Relaxed structures: Pt2HgSe3

The amount of Au in Pt2HgSe3 was varied, by putting it in place of one Pt atom (6-fold site) in cells of 36, 24 and 12 atoms. In each cell the atoms and the lattice relaxed.

Pt2HgSe3 (P-3m1), relaxed in SCAN (VASP):
{"group": "P-3m1", "cell": {"a": 7.385, "c": 5.378}, "sites": [["Hg", "2d", "1/3", "2/3", 0.3449], ["Pt", "1a", 0, 0, 0], ["Pt", "3e", 0, 0.5, 0], ["Se", "6i", 0.172, 0.344, 0.7669]]}

Au substituting for Pt (6-fold site) in Pt2HgSe3 (P-3m1), 8.33% Au, relaxed in r2SCAN (our DFT code):
{"group": "R-3", "cell": {"a": 12.946, "c": 16.093}, "sites": [["Au", "3a", 0, 0, 0], ["Hg", "18f", 0.0006, 0.3301, 0.7828], ["Pt", "6c", 0, 0, 0.3334], ["Pt", "9e", 0, 0.5, 0], ["Pt", "18f", 0.0029, 0.5034, 0.3321], ["Se", "18f", 0.0004, 0.8187, 0.0812], ["Se", "18f", 0.0007, 0.8298, 0.412], ["Se", "18f", 0.0011, 0.1714, 0.255]]}

Au substituting for Pt (6-fold site) in Pt2HgSe3 (P-3m1), 8.33% Au, relaxed in LDA (our DFT code):
{"group": "R-3", "cell": {"a": 12.766, "c": 15.448}, "sites": [["Au", "3a", 0, 0, 0], ["Hg", "18f", 0.0008, 0.6688, 0.7821], ["Pt", "6c", 0, 0, 0.3336], ["Pt", "9e", 0, 0.5, 0], ["Pt", "18f", 0.0021, 0.4998, 0.3323], ["Se", "18f", 0, 0.1799, 0.0845], ["Se", "18f", 0.0007, 0.1712, 0.4154], ["Se", "18f", 0.0007, 0.8295, 0.2518]]}

Au substituting for Pt (6-fold site) in Pt2HgSe3 (P-3m1), 12.5% Au, relaxed in r2SCAN (our DFT code):
{"group": "P-3m1", "cell": {"a": 7.487, "c": 10.723}, "sites": [["Au", "1a", 0, 0, 0], ["Hg", "2d", "1/3", "2/3", 0.1735], ["Hg", "2d", "1/3", "2/3", 0.6746], ["Pt", "1b", 0, 0, 0.5], ["Pt", "3e", 0, 0.5, 0], ["Pt", "3f", 0, 0.5, 0.5], ["Se", "6i", 0.1723, 0.3446, 0.383], ["Se", "6i", 0.1772, 0.3545, 0.879]]}

Au substituting for Pt (6-fold site) in Pt2HgSe3 (P-3m1), 12.5% Au, relaxed in LDA (our DFT code):
{"group": "P-3m1", "cell": {"a": 7.38, "c": 10.294}, "sites": [["Au", "1a", 0, 0, 0], ["Hg", "2d", "1/3", "2/3", 0.1731], ["Hg", "2d", "1/3", "2/3", 0.6728], ["Pt", "1b", 0, 0, 0.5], ["Pt", "3e", 0, 0.5, 0], ["Pt", "3f", 0, 0.5, 0.5], ["Se", "6i", 0.172, 0.3441, 0.3778], ["Se", "6i", 0.1767, 0.3534, 0.8739]]}

Au substituting for Pt (6-fold site) in Pt2HgSe3 (P-3m1), 25% Au, relaxed in r2SCAN (our DFT code):
{"group": "P-3m1", "cell": {"a": 7.561, "c": 5.296}, "sites": [["Au", "1a", 0, 0, 0], ["Hg", "2d", "1/3", "2/3", 0.3506], ["Pt", "3e", 0, 0.5, 0], ["Se", "6i", 0.1777, 0.3554, 0.7599]]}

Au substituting for Pt (6-fold site) in Pt2HgSe3 (P-3m1), 25% Au, relaxed in LDA (our DFT code):
{"group": "P-3m1", "cell": {"a": 7.44, "c": 5.102}, "sites": [["Au", "1a", 0, 0, 0], ["Hg", "2d", "1/3", "2/3", 0.3465], ["Pt", "3e", 0, 0.5, 0], ["Se", "6i", 0.177, 0.3539, 0.7496]]}

Au substituting for Pt (6-fold site) in Pt2HgSe3 (P-3m1), 25% Au, relaxed in SCAN (VASP):
{"group": "P-3m1", "cell": {"a": 7.492, "c": 5.295}, "sites": [["Au", "1a", 0, 0, 0], ["Hg", "2d", "1/3", "2/3", 0.3483], ["Pt", "3e", 0, 0.5, 0], ["Se", "6i", 0.1771, 0.3542, 0.7629]]}
